Trigonal Al5NAs4 from first principles

This crystal was built from Al5PAs4 (R3m; itself made from AlAs by substitution) by replacing P by N.

Method
VASP relaxed the cell in PBEsol, with PBE PAW potentials (N, Al, As), a 520 eV cutoff, Gaussian smearing of 0.02 eV. That geometry also served for the hybrid HSE06 (VASP).

Computing times, on virtual CPUs of a shared server
Method | k-points | One run
PBEsol (VASP) | 7×7×7 | 2.5 min on 1 CPU
revTPSS (VASP) | 7×7×7 | 8.3 min on 1 CPU
HSE06 (VASP) | 4×4×4 | 4 min on 8 CPUs
One run is the wall time to compute the 10-atom cell from scratch, at fixed geometry with those k-points, plus any analysis of its bands, orbitals and charges, which differs between methods.

A machine-learned potential finds that this structure, once disturbed, distorts and gains at least 92 meV per atom.

Structure
data_Al5NAs4
_symmetry_space_group_name_H-M 'R3m'
_symmetry_Int_Tables_number 160
_cell_length_a 3.849
_cell_length_b 3.849
_cell_length_c 47.329
_cell_angle_alpha 90
_cell_angle_beta 90
_cell_angle_gamma 120
loop_
_atom_site_label
_atom_site_fract_x
_atom_site_fract_y
_atom_site_fract_z
Al1 0 0 0.9998
Al2 0 0 0.4041
Al3 0 0 0.808
Al4 0 0 0.1906
Al5 0 0 0.5955
N1 0 0 0.1508
As1 0 0 0.3524
As2 0 0 0.7565
As3 0 0 0.5439
As4 0 0 0.9482

Stability
At 0 K, PBEsol finds no imaginary vibration at the zone centre.

Properties
Property | Method and value
Band gap (eV) | PBEsol gives 0.00, HSE06 gives 0.50
Formation energy (eV/atom) | PBEsol gives −0.386
Volume per atom (Å³) | PBEsol gives 20.24
Highest TO phonon at Γ (cm⁻¹) | PBEsol gives 678

It has no band gap in PBEsol.